Relaxed structures from a DFT study of Ba on C's site in C (Fd-3m)

They can include metastable forms and reference structures, such as a clean host or a free molecule. Learned potentials proposed many of the starting structures, and made any amorphous part.

A periodic cell (BaC279, charge +2, atomic moments summing to 1.3 μB), relaxed in r2SCAN:
280
Lattice="0 -7.1195 10.6792 -7.1195 -10.6792 0 10.6792 0 -7.1195" pbc="T T T"
Ba 3.991 -10.238 -6.684
C 9.272 -1.405 -6.703
C 4.884 -7.542 -5.79
C 6.674 -5.776 -5.785
C 8.448 -4.009 -5.784
C 8.432 -0.439 -5.793
C 2.788 -9.016 -5.458
C 5.783 -6.667 -4.892
C 7.561 -4.893 -4.891
C 5.777 -3.114 -4.892
C 9.341 -3.119 -4.892
C 7.558 -1.337 -4.893
C 2.157 -10.207 -4.827
C 3.975 -8.386 -4.829
C 3.119 -11.116 -3.985
C 4.883 -9.348 -3.986
C 6.668 -7.564 -4.007
C 4.89 -5.773 -3.999
C 6.672 -4 -4.004
C 4.89 -2.224 -4.002
C 8.454 -2.223 -4.006
C 6.667 -0.445 -4
C 1.274 -9.333 -3.945
C 3.101 -7.503 -3.946
C 2.22 -12.015 -3.11
C 0.415 -10.233 -3.084
C 4.001 -10.231 -3.099
C 5.781 -8.451 -3.113
C 2.205 -8.436 -3.081
C 0.441 -6.667 -3.109
C 7.559 -6.673 -3.117
C 3.999 -6.644 -3.087
C 2.222 -4.886 -3.106
C 5.782 -4.887 -3.114
C 4.002 -3.111 -3.111
C 7.563 -3.113 -3.115
C 5.782 -1.337 -3.113
C 3.113 -12.907 -2.219
C -2.221 -11.122 -2.226
C 1.328 -11.123 -2.215
C 4.895 -11.124 -2.217
C -0.46 -9.34 -2.208
C 3.105 -9.337 -2.212
C 1.324 -7.553 -2.206
C 4.885 -7.558 -2.222
C -0.445 -5.781 -2.223
C 3.112 -5.768 -2.207
C 6.668 -5.783 -2.229
C 1.333 -4.004 -2.224
C 4.893 -3.999 -2.221
C 8.452 -4.003 -2.228
C 3.111 -2.221 -2.22
C 6.676 -2.224 -2.225
C 2.219 -13.795 -1.335
C 0.443 -12.016 -1.33
C 4.002 -12.009 -1.338
C -1.338 -10.233 -1.327
C 2.218 -10.232 -1.329
C 5.781 -10.231 -1.333
C 3.997 -8.45 -1.33
C 7.554 -8.453 -1.344
C -3.085 -8.437 -1.346
C 0.438 -8.449 -1.323
C -1.329 -6.666 -1.334
C 2.22 -6.666 -1.323
C 5.774 -6.673 -1.342
C 0.445 -4.895 -1.333
C 4.003 -4.888 -1.327
C 7.561 -4.893 -1.341
C 2.225 -3.115 -1.331
C 5.788 -3.114 -1.335
C 4.008 -1.336 -1.334
C 3.113 -14.682 -0.452
C 4.894 -12.89 -0.458
C 6.653 -7.565 -0.462
C -3.948 -7.503 -0.454
C 8.447 -5.786 -0.456
C 1.333 -12.905 -0.443
C -3.987 -11.116 -0.435
C -0.445 -11.124 -0.441
C 3.109 -11.121 -0.445
C -2.217 -9.338 -0.443
C 1.33 -9.341 -0.439
C 4.885 -9.343 -0.447
C -0.446 -7.56 -0.438
C 3.109 -7.561 -0.44
C -2.213 -5.77 -0.446
C 1.333 -5.781 -0.438
C 4.891 -5.785 -0.444
C -0.448 -4.011 -0.448
C 3.118 -4.007 -0.437
C 6.676 -4.007 -0.446
C 1.326 -2.241 -0.435
C 4.903 -2.229 -0.443
C 0.446 -13.797 0.445
C 4.001 -13.766 0.416
C -1.329 -12.018 0.448
C 2.22 -12.011 0.444
C 5.781 -12.006 0.438
C -3.1 -10.233 0.449
C 0.443 -10.233 0.448
C 3.997 -10.233 0.444
C 2.221 -8.453 0.449
C 5.77 -8.457 0.437
C -4.83 -8.385 0.42
C 4.001 -6.675 0.447
C 7.532 -6.676 0.412
C -3.089 -6.644 0.447
C -1.332 -4.891 0.446
C 5.788 -4.902 0.443
C 9.34 -4.895 0.439
C 0.445 -3.129 0.447
C 4.033 -3.142 0.448
C -1.332 -8.45 0.45
C 0.444 -6.673 0.45
C 2.226 -4.898 0.451
C 2.291 -1.399 0.475
C 1.335 -14.687 1.336
C -3.945 -12.964 1.349
C -0.441 -12.908 1.337
C 3.111 -12.896 1.33
C -2.212 -11.128 1.341
C 1.332 -11.121 1.335
C 4.885 -11.123 1.331
C 6.652 -9.353 1.324
C -3.988 -9.349 1.329
C -0.444 -9.342 1.337
C 3.109 -9.343 1.336
C -2.22 -7.558 1.337
C 1.333 -7.564 1.338
C 4.887 -7.567 1.333
C 8.389 -7.577 1.271
C -0.445 -5.784 1.338
C 3.115 -5.788 1.339
C 6.668 -5.791 1.329
C 10.239 -5.793 1.314
C 1.338 -4.016 1.343
C 4.908 -4.022 1.337
C -0.44 -2.243 1.329
C -5.46 -11.445 1.663
C 4.029 -15.507 2.158
C -1.329 -13.802 2.225
C 2.221 -13.79 2.222
C -3.082 -12.029 2.24
C 0.445 -12.011 2.223
C 3.997 -12.009 2.222
C -1.33 -10.233 2.227
C 2.221 -10.232 2.225
C 5.77 -10.239 2.221
C -3.113 -8.451 2.228
C 0.444 -8.454 2.226
C 3.999 -8.455 2.224
C 7.526 -8.472 2.207
C -1.334 -6.673 2.228
C 2.223 -6.677 2.227
C 5.778 -6.68 2.222
C 9.272 -6.704 2.153
C 0.445 -4.9 2.23
C 4.01 -4.906 2.228
C 7.561 -4.897 2.222
C 2.24 -3.149 2.243
C -6.649 -12.08 2.293
C -4.829 -10.258 2.293
C 1.314 -16.474 3.121
C -0.448 -14.684 3.115
C 3.119 -14.663 3.122
C -2.21 -12.913 3.123
C 1.329 -12.896 3.115
C 4.891 -12.893 3.11
C -0.443 -11.123 3.116
C 3.11 -11.12 3.114
C 6.655 -11.137 3.111
C 8.389 -9.405 3.103
C -2.219 -9.344 3.118
C 1.333 -9.343 3.114
C 4.886 -9.347 3.113
C -0.445 -7.563 3.115
C 3.112 -7.566 3.115
C 6.659 -7.572 3.109
C -2.229 -5.786 3.115
C 1.334 -5.79 3.119
C 4.894 -5.791 3.115
C -0.447 -4.013 3.12
C 3.123 -4.023 3.125
C -5.774 -12.964 3.175
C -3.946 -11.135 3.174
C -1.337 -15.576 4.003
C 2.158 -15.507 4.03
C -3.11 -13.8 4.008
C 0.417 -13.767 4.004
C 4 -13.776 4.005
C -4.881 -12.028 4.037
C -1.334 -12.01 4.01
C 2.22 -12.007 4.005
C 5.774 -12.015 4.005
C 7.53 -10.263 4.004
C -3.09 -10.233 4.031
C 0.444 -10.232 4.003
C 3.999 -10.233 4.005
C -1.334 -8.452 4.003
C 2.223 -8.455 4.004
C 5.775 -8.459 4.003
C 0.443 -6.677 4.005
C 4.004 -6.679 4.004
C 7.546 -6.677 4.002
C -1.339 -4.899 4.005
C 2.227 -4.906 4.011
C 0.443 -3.144 4.033
C -0.455 -16.461 4.896
C -2.223 -14.685 4.893
C 1.275 -14.625 4.905
C -3.997 -12.911 4.907
C -0.458 -12.892 4.895
C 3.107 -12.888 4.901
C -2.215 -11.124 4.906
C 1.331 -11.12 4.894
C 4.888 -11.122 4.896
C -4.008 -9.343 4.896
C -0.446 -9.345 4.891
C 3.112 -9.344 4.893
C 6.662 -9.349 4.895
C -2.232 -7.565 4.888
C 1.334 -7.566 4.892
C 4.891 -7.567 4.893
C -0.448 -5.788 4.893
C 3.117 -5.79 4.895
C 1.336 -4.021 4.908
C -3.109 -15.574 5.777
C 0.413 -15.559 5.799
C -4.892 -13.795 5.784
C -1.342 -13.79 5.786
C 2.208 -13.759 5.8
C -3.112 -12.015 5.791
C 0.438 -12.01 5.781
C 4 -12.005 5.79
C -1.333 -10.238 5.783
C 2.224 -10.232 5.783
C 0.443 -8.457 5.778
C 4.003 -8.457 5.782
C -1.342 -6.677 5.776
C 2.226 -6.679 5.781
C 5.785 -6.676 5.78
C 0.443 -4.902 5.786
C -2.213 -16.462 6.662
C -3.997 -14.679 6.662
C -0.458 -14.674 6.681
C -2.226 -12.903 6.675
C 1.325 -12.887 6.683
C -4.009 -11.122 6.671
C -0.447 -11.133 6.664
C 3.11 -11.117 6.68
C -2.237 -9.351 6.657
C 1.332 -9.347 6.668
C -0.453 -7.57 6.659
C 3.118 -7.565 6.668
C 1.338 -5.786 6.665
C -3.089 -17.354 7.538
C -4.881 -15.562 7.534
C 0.443 -10.258 7.54
C -1.354 -8.469 7.529
C 0.442 -6.677 7.547
C -1.336 -15.569 7.566
C -3.113 -13.79 7.561
C -1.338 -12.019 7.56
C -3.123 -10.237 7.558
C 2.225 -8.455 7.561
C -3.948 -16.453 8.397
C -5.777 -14.625 8.395
C -4.003 -12.891 8.445
C -2.235 -11.136 8.445
C -0.46 -9.402 8.395
C 1.325 -7.558 8.436
C -2.214 -14.674 8.451
C -4.83 -17.326 9.281
C -4.885 -13.762 9.329
C -3.119 -12.013 9.34
C -1.353 -10.265 9.329
C 0.414 -8.52 9.278
C -5.462 -16.137 9.914
C -0.784 -7.898 9.9

A periodic cell (BaC279, charge -1, atomic moments summing to 0.6 μB), relaxed in r2SCAN:
280
Lattice="0 -7.1195 10.6792 -7.1195 -10.6792 0 10.6792 0 -7.1195" pbc="T T T"
C 9.303 -1.391 -6.723
Ba 3.899 -10.14 -6.577
C 4.869 -7.554 -5.786
C 6.672 -5.779 -5.784
C 8.451 -4.005 -5.784
C 8.447 -0.424 -5.787
C 2.733 -8.962 -5.404
C 5.774 -6.673 -4.895
C 7.562 -4.892 -4.893
C 5.783 -3.112 -4.893
C 9.349 -3.111 -4.897
C 7.568 -1.328 -4.896
C 2.129 -10.162 -4.798
C 3.931 -8.356 -4.798
C 3.116 -11.101 -3.995
C 4.869 -9.344 -3.997
C 6.663 -7.567 -4.01
C 4.889 -5.772 -3.996
C 6.676 -3.999 -4.004
C 4.895 -2.225 -4.003
C 8.46 -2.217 -4.009
C 6.671 -0.441 -3.998
C 1.254 -9.322 -3.923
C 3.091 -7.48 -3.923
C 2.226 -12.006 -3.115
C 0.402 -10.226 -3.068
C 3.996 -10.224 -3.104
C 5.771 -8.453 -3.118
C 2.193 -8.423 -3.062
C 0.433 -6.661 -3.102
C 7.558 -6.676 -3.119
C 3.994 -6.628 -3.07
C 2.221 -4.88 -3.101
C 5.785 -4.887 -3.113
C 4.005 -3.11 -3.111
C 7.57 -3.11 -3.117
C 5.788 -1.336 -3.114
C 3.114 -12.904 -2.221
C -2.217 -11.125 -2.228
C 1.326 -11.12 -2.213
C 4.891 -11.119 -2.221
C -0.469 -9.339 -2.197
C 3.1 -9.331 -2.208
C 4.884 -7.554 -2.219
C 1.318 -7.545 -2.193
C -0.449 -5.777 -2.218
C 3.113 -5.758 -2.197
C 6.672 -5.783 -2.228
C 1.335 -4.004 -2.224
C 4.897 -3.999 -2.22
C 8.455 -4.003 -2.228
C 3.117 -2.223 -2.222
C 6.681 -2.225 -2.225
C 2.224 -13.795 -1.334
C 0.446 -12.015 -1.328
C 4.002 -12.005 -1.339
C -1.343 -10.232 -1.321
C 2.217 -10.228 -1.326
C 5.778 -10.229 -1.335
C 7.555 -8.454 -1.343
C -3.092 -8.444 -1.346
C 0.431 -8.445 -1.314
C 3.996 -8.447 -1.328
C -1.334 -6.665 -1.33
C 2.218 -6.659 -1.315
C 5.777 -6.674 -1.339
C 0.445 -4.891 -1.33
C 4.006 -4.884 -1.321
C 7.568 -4.896 -1.338
C 2.229 -3.117 -1.33
C 5.795 -3.116 -1.334
C 4.014 -1.337 -1.334
C 4.891 -12.889 -0.458
C 6.658 -7.564 -0.459
C 8.453 -5.788 -0.45
C 3.116 -14.683 -0.447
C 1.335 -12.906 -0.44
C -3.987 -11.127 -0.445
C -0.445 -11.124 -0.439
C 3.109 -11.12 -0.443
C -2.224 -9.34 -0.44
C 1.327 -9.339 -0.435
C 4.886 -9.34 -0.445
C -0.451 -7.557 -0.432
C 3.11 -7.558 -0.436
C -3.963 -7.517 -0.448
C -2.216 -5.768 -0.441
C 1.333 -5.777 -0.433
C 4.896 -5.785 -0.44
C -0.445 -4.006 -0.446
C 3.124 -4.007 -0.436
C 6.683 -4.009 -0.443
C 1.34 -2.241 -0.444
C 4.909 -2.232 -0.444
C 0.452 -13.8 0.45
C 4.006 -13.768 0.419
C -1.328 -12.018 0.449
C 2.222 -12.012 0.448
C 5.78 -12.005 0.44
C -3.108 -10.238 0.445
C 3.998 -10.231 0.445
C 5.775 -8.456 0.44
C -4.842 -8.41 0.396
C 7.541 -6.681 0.419
C -3.094 -6.647 0.444
C -1.33 -4.887 0.446
C 5.797 -4.905 0.449
C 9.35 -4.901 0.447
C 0.452 -3.121 0.444
C 0.442 -10.232 0.451
C -1.338 -8.45 0.452
C 2.221 -8.45 0.451
C 0.443 -6.669 0.454
C 4.004 -6.674 0.45
C 2.228 -4.895 0.454
C 4.045 -3.15 0.451
C 2.299 -1.407 0.469
C 1.342 -14.692 1.342
C -3.94 -12.966 1.331
C -0.439 -12.908 1.337
C 3.112 -12.9 1.334
C -2.216 -11.13 1.339
C 1.332 -11.121 1.336
C 4.886 -11.122 1.334
C -4.001 -9.357 1.324
C -0.447 -9.341 1.34
C 3.11 -9.342 1.337
C 6.66 -9.348 1.33
C -2.226 -7.559 1.338
C 1.333 -7.562 1.341
C 4.892 -7.566 1.336
C 8.41 -7.57 1.287
C -0.446 -5.782 1.341
C 3.117 -5.787 1.34
C 6.678 -5.792 1.333
C 10.248 -5.8 1.327
C 1.341 -4.011 1.343
C 4.917 -4.025 1.336
C -0.431 -2.231 1.324
C -5.479 -11.431 1.585
C 4.052 -15.532 2.168
C -1.326 -13.802 2.227
C 2.226 -13.796 2.231
C -3.087 -12.031 2.235
C 0.445 -12.01 2.226
C 3.999 -12.011 2.225
C -1.335 -10.233 2.227
C 2.222 -10.232 2.226
C 5.774 -10.238 2.223
C -3.122 -8.457 2.222
C 0.443 -8.452 2.228
C 4.003 -8.455 2.226
C 7.542 -8.467 2.213
C -1.337 -6.673 2.228
C 2.225 -6.676 2.229
C 5.786 -6.68 2.225
C 9.303 -6.725 2.168
C 0.447 -4.897 2.23
C 4.014 -4.905 2.229
C 7.571 -4.901 2.232
C 2.244 -3.143 2.238
C -6.626 -12.07 2.269
C -4.84 -10.282 2.269
C 1.329 -16.469 3.135
C -0.447 -14.681 3.118
C 3.115 -14.676 3.136
C -2.214 -12.909 3.119
C 1.327 -12.895 3.118
C 4.888 -12.899 3.114
C -0.447 -11.119 3.116
C 3.11 -11.121 3.115
C 6.657 -11.135 3.116
C 8.409 -9.389 3.111
C -2.226 -9.343 3.118
C 1.333 -9.342 3.115
C 4.891 -9.346 3.115
C -0.447 -7.562 3.117
C 3.115 -7.566 3.116
C 6.67 -7.568 3.113
C -2.229 -5.785 3.116
C 1.335 -5.788 3.119
C 4.899 -5.789 3.115
C -0.444 -4.009 3.119
C 3.123 -4.019 3.121
C -5.78 -12.951 3.162
C -3.961 -11.127 3.16
C -1.336 -15.573 4.005
C -3.112 -13.796 4.007
C 0.402 -13.751 4.011
C 3.995 -13.782 4.01
C -4.886 -12.022 4.027
C -1.342 -12.004 4.009
C 2.219 -12.006 4.007
C 5.774 -12.017 4.005
C 7.538 -10.258 4.001
C -3.096 -10.234 4.029
C 0.443 -10.23 4.004
C 4.002 -10.234 4.005
C -1.337 -8.453 4.003
C 2.225 -8.455 4.004
C 5.783 -8.456 4.003
C 0.445 -6.676 4.006
C 4.008 -6.678 4.004
C 7.557 -6.67 4.008
C -1.336 -4.897 4.004
C 2.228 -4.903 4.01
C 0.448 -3.141 4.031
C 2.129 -15.479 4.074
C -0.453 -16.455 4.9
C -2.226 -14.681 4.893
C 1.255 -14.603 4.914
C -4.003 -12.905 4.903
C -0.469 -12.881 4.895
C 3.103 -12.887 4.905
C -2.221 -11.118 4.905
C 1.33 -11.118 4.893
C 4.891 -11.121 4.897
C -4.011 -9.341 4.894
C -0.446 -9.343 4.891
C 3.115 -9.345 4.893
C 6.671 -9.345 4.895
C -2.231 -7.564 4.89
C 1.336 -7.567 4.893
C 4.897 -7.566 4.893
C -0.446 -5.787 4.894
C 3.118 -5.79 4.894
C 1.335 -4.019 4.908
C -3.109 -15.573 5.777
C 0.398 -15.544 5.812
C -4.893 -13.793 5.784
C -1.35 -13.782 5.788
C 2.195 -13.743 5.813
C -3.118 -12.01 5.79
C 0.432 -12.006 5.782
C 3.999 -12.004 5.791
C -1.335 -10.236 5.782
C 2.225 -10.232 5.782
C 0.445 -8.457 5.779
C 4.007 -8.457 5.781
C -1.337 -6.678 5.779
C 2.229 -6.679 5.781
C 5.79 -6.672 5.779
C 0.447 -4.904 5.789
C -2.21 -16.463 6.659
C -4 -14.681 6.664
C -0.47 -14.667 6.689
C -2.233 -12.899 6.676
C 1.319 -12.877 6.69
C -4.011 -11.118 6.673
C -0.449 -11.134 6.66
C 3.113 -11.116 6.681
C -2.233 -9.348 6.661
C 1.336 -9.35 6.665
C -0.448 -7.571 6.664
C 3.124 -7.568 6.665
C 1.34 -5.788 6.668
C -3.079 -17.354 7.53
C -4.879 -15.567 7.538
C 0.443 -10.266 7.532
C -1.345 -8.471 7.536
C -1.342 -15.565 7.572
C -3.118 -13.789 7.564
C -1.34 -12.017 7.562
C -3.121 -10.234 7.56
C 2.229 -8.457 7.558
C 0.45 -6.682 7.555
C -3.945 -16.472 8.395
C -5.783 -14.639 8.407
C -4.007 -12.893 8.45
C -2.232 -11.131 8.448
C -0.438 -9.403 8.394
C 1.338 -7.568 8.436
C -2.221 -14.675 8.456
C -4.823 -17.333 9.273
C -4.89 -13.771 9.333
C -3.119 -12.012 9.342
C -1.344 -10.259 9.328
C 0.425 -8.526 9.274
C -5.482 -16.215 9.928
C -0.691 -7.87 9.93

A periodic cell (BaC279, charge +1, atomic moments summing to 0.7 μB), relaxed in r2SCAN:
280
Lattice="0 -7.1195 10.6792 -7.1195 -10.6792 0 10.6792 0 -7.1195" pbc="T T T"
C 9.315 -1.406 -6.721
Ba 3.816 -10.143 -6.485
C 4.867 -7.531 -5.774
C 6.671 -5.775 -5.781
C 8.451 -4.007 -5.784
C 8.446 -0.416 -5.789
C 2.748 -8.916 -5.418
C 5.778 -6.662 -4.887
C 7.563 -4.891 -4.89
C 5.786 -3.109 -4.892
C 9.347 -3.118 -4.896
C 7.57 -1.326 -4.894
C 2.121 -10.145 -4.791
C 3.939 -8.321 -4.782
C 3.118 -11.094 -3.995
C 4.863 -9.337 -3.997
C 6.664 -7.563 -4.006
C 4.89 -5.764 -3.991
C 6.678 -3.997 -4.002
C 4.897 -2.222 -4.004
C 8.461 -2.217 -4.009
C 6.671 -0.436 -3.999
C 1.253 -9.299 -3.922
C 3.09 -7.459 -3.909
C 2.224 -12.005 -3.117
C 0.406 -10.22 -3.073
C 3.995 -10.221 -3.102
C 2.195 -8.412 -3.058
C 5.773 -8.448 -3.117
C 0.43 -6.657 -3.1
C 7.559 -6.673 -3.115
C 3.996 -6.619 -3.063
C 2.221 -4.88 -3.102
C 5.789 -4.884 -3.11
C 4.01 -3.112 -3.113
C 7.57 -3.109 -3.116
C 5.789 -1.334 -3.115
C 3.115 -12.901 -2.223
C -2.217 -11.125 -2.227
C 1.328 -11.114 -2.216
C 4.89 -11.118 -2.221
C -0.469 -9.334 -2.199
C 3.101 -9.327 -2.206
C 4.885 -7.551 -2.215
C 1.315 -7.54 -2.191
C -0.454 -5.777 -2.218
C 3.113 -5.755 -2.192
C 6.674 -5.782 -2.223
C 1.336 -4.01 -2.227
C 4.9 -4 -2.219
C 8.456 -4.002 -2.226
C 3.121 -2.23 -2.226
C 6.681 -2.222 -2.225
C 2.223 -13.791 -1.335
C 0.446 -12.012 -1.331
C 4 -12.005 -1.337
C -1.343 -10.231 -1.323
C 2.217 -10.226 -1.325
C 5.777 -10.228 -1.334
C 7.555 -8.454 -1.341
C -3.102 -8.445 -1.337
C 0.43 -8.443 -1.314
C 3.997 -8.444 -1.325
C -1.339 -6.667 -1.328
C 2.218 -6.658 -1.312
C 5.783 -6.673 -1.333
C 0.444 -4.896 -1.332
C 4.01 -4.886 -1.319
C 7.569 -4.894 -1.335
C 2.237 -3.133 -1.339
C 5.796 -3.115 -1.335
C 4.019 -1.343 -1.34
C 4.89 -12.891 -0.454
C 6.666 -7.565 -0.452
C 1.352 -2.269 -0.457
C 3.115 -14.682 -0.447
C 1.335 -12.902 -0.442
C -3.979 -11.141 -0.446
C -0.445 -11.122 -0.44
C 3.109 -11.118 -0.442
C -2.226 -9.342 -0.439
C 1.327 -9.336 -0.435
C 4.887 -9.339 -0.443
C -0.454 -7.557 -0.432
C 3.11 -7.557 -0.434
C -3.973 -7.519 -0.445
C -2.222 -5.772 -0.442
C 1.332 -5.78 -0.432
C 4.9 -5.785 -0.438
C 8.455 -5.788 -0.448
C -0.446 -4.015 -0.449
C 3.129 -4.013 -0.437
C 6.683 -4.008 -0.443
C 4.911 -2.234 -0.444
C 0.449 -13.796 0.448
C 4.001 -13.771 0.427
C -1.328 -12.017 0.447
C 2.22 -12.008 0.447
C 5.778 -12.005 0.442
C -3.108 -10.241 0.444
C 0.441 -10.229 0.45
C 3.998 -10.229 0.446
C 5.778 -8.454 0.444
C -4.858 -8.413 0.429
C -3.103 -6.652 0.449
C 7.555 -6.682 0.431
C -1.334 -4.893 0.447
C 9.347 -4.898 0.447
C 4.048 -3.153 0.45
C 0.456 -3.137 0.439
C 2.314 -1.435 0.441
C -1.34 -8.45 0.453
C 2.22 -8.449 0.452
C 0.441 -6.671 0.455
C 4.006 -6.674 0.452
C 2.231 -4.9 0.453
C 5.801 -4.907 0.45
C 1.339 -14.686 1.341
C -3.935 -12.976 1.329
C -0.441 -12.906 1.337
C 3.109 -12.894 1.335
C -2.217 -11.13 1.339
C 1.33 -11.117 1.336
C 4.887 -11.119 1.334
C -4.001 -9.357 1.326
C -0.449 -9.34 1.339
C 3.111 -9.339 1.338
C 6.663 -9.348 1.33
C -2.229 -7.56 1.339
C 1.331 -7.561 1.341
C 4.894 -7.565 1.337
C 8.427 -7.581 1.302
C -0.448 -5.784 1.341
C 3.118 -5.789 1.341
C 6.683 -5.793 1.337
C 10.247 -5.799 1.326
C 1.343 -4.019 1.342
C 4.919 -4.028 1.337
C -0.431 -2.251 1.322
C -5.511 -11.428 1.493
C 4.021 -15.533 2.183
C -1.328 -13.801 2.226
C 2.217 -13.783 2.229
C -3.092 -12.034 2.229
C 0.441 -12.005 2.224
C 3.997 -12.005 2.225
C -4.856 -10.278 2.241
C -1.337 -10.231 2.227
C 2.221 -10.228 2.226
C 5.776 -10.235 2.224
C -3.122 -8.454 2.225
C 0.442 -8.451 2.228
C 4.003 -8.453 2.227
C 7.548 -8.466 2.218
C -1.338 -6.673 2.23
C 2.225 -6.676 2.23
C 5.787 -6.677 2.227
C 9.33 -6.722 2.181
C 0.446 -4.9 2.23
C 4.014 -4.906 2.23
C 7.571 -4.896 2.23
C 2.246 -3.148 2.234
C -6.628 -12.085 2.256
C 1.33 -16.461 3.141
C -0.45 -14.678 3.12
C 3.103 -14.653 3.139
C -2.218 -12.909 3.119
C 1.321 -12.886 3.119
C 4.886 -12.89 3.117
C -3.978 -11.136 3.144
C -0.451 -11.118 3.116
C 3.109 -11.115 3.115
C 6.66 -11.13 3.115
C 8.414 -9.39 3.104
C -2.23 -9.343 3.116
C 1.331 -9.34 3.116
C 4.892 -9.342 3.115
C -0.448 -7.563 3.117
C 3.114 -7.564 3.117
C 6.67 -7.566 3.115
C -2.229 -5.784 3.117
C 1.335 -5.788 3.12
C 4.897 -5.789 3.118
C -0.444 -4.011 3.119
C 3.123 -4.021 3.122
C -5.775 -12.951 3.156
C -1.34 -15.57 4.007
C -3.115 -13.796 4.007
C 3.991 -13.767 4.014
C 0.394 -13.742 4.01
C -4.892 -12.022 4.021
C -1.349 -12.001 4.008
C 2.216 -11.998 4.006
C 5.776 -12.01 4.007
C 7.544 -10.253 4.003
C -3.112 -10.232 4.016
C 0.44 -10.229 4.003
C 4.003 -10.229 4.005
C -1.34 -8.452 4.003
C 2.224 -8.453 4.004
C 5.783 -8.453 4.006
C 0.444 -6.676 4.006
C 4.006 -6.677 4.007
C 7.554 -6.665 4.009
C -1.336 -4.897 4.006
C 2.227 -4.903 4.011
C 0.447 -3.137 4.026
C 2.112 -15.442 4.068
C -0.458 -16.45 4.902
C -2.23 -14.68 4.897
C 1.24 -14.58 4.918
C -4.005 -12.906 4.902
C -0.477 -12.876 4.895
C 3.099 -12.875 4.908
C -2.232 -11.117 4.898
C 1.327 -11.115 4.894
C 4.892 -11.115 4.898
C -4.015 -9.341 4.892
C -0.451 -9.343 4.891
C 3.115 -9.342 4.892
C 6.673 -9.341 4.894
C -2.231 -7.564 4.892
C 1.335 -7.566 4.893
C 4.896 -7.564 4.895
C -0.446 -5.787 4.895
C 3.116 -5.789 4.896
C 1.335 -4.017 4.906
C -3.115 -15.573 5.782
C 0.391 -15.533 5.812
C -4.896 -13.793 5.786
C -1.356 -13.779 5.79
C 2.191 -13.728 5.817
C -3.122 -12.01 5.788
C 0.427 -12.003 5.781
C 4.002 -11.998 5.792
C -1.341 -10.236 5.779
C 2.225 -10.231 5.78
C 0.445 -8.458 5.778
C 4.008 -8.455 5.782
C -1.337 -6.677 5.781
C 2.228 -6.679 5.782
C 5.784 -6.669 5.784
C 0.445 -4.901 5.788
C -2.219 -16.46 6.669
C -4.005 -14.681 6.67
C -0.476 -14.66 6.691
C -2.239 -12.899 6.677
C 1.315 -12.87 6.692
C -4.013 -11.119 6.673
C -0.454 -11.134 6.658
C 3.113 -11.114 6.68
C 1.335 -9.352 6.662
C -2.234 -9.349 6.661
C -0.447 -7.572 6.663
C 3.121 -7.568 6.667
C 1.337 -5.789 6.67
C -3.094 -17.356 7.544
C -4.889 -15.569 7.547
C 0.444 -10.269 7.529
C -1.339 -8.476 7.538
C -1.348 -15.563 7.575
C -3.123 -13.789 7.567
C -1.345 -12.017 7.56
C -3.122 -10.235 7.56
C 2.233 -8.463 7.553
C 0.45 -6.686 7.554
C -3.964 -16.466 8.414
C -5.785 -14.639 8.416
C -2.235 -11.133 8.447
C -0.438 -9.414 8.387
C 1.338 -7.583 8.429
C -2.228 -14.675 8.459
C -4.011 -12.893 8.452
C -4.85 -17.364 9.3
C -4.896 -13.77 9.34
C -3.122 -12.012 9.343
C -1.342 -10.264 9.325
C 0.452 -8.555 9.257
C -5.519 -16.23 9.967
C -0.6 -7.868 9.96
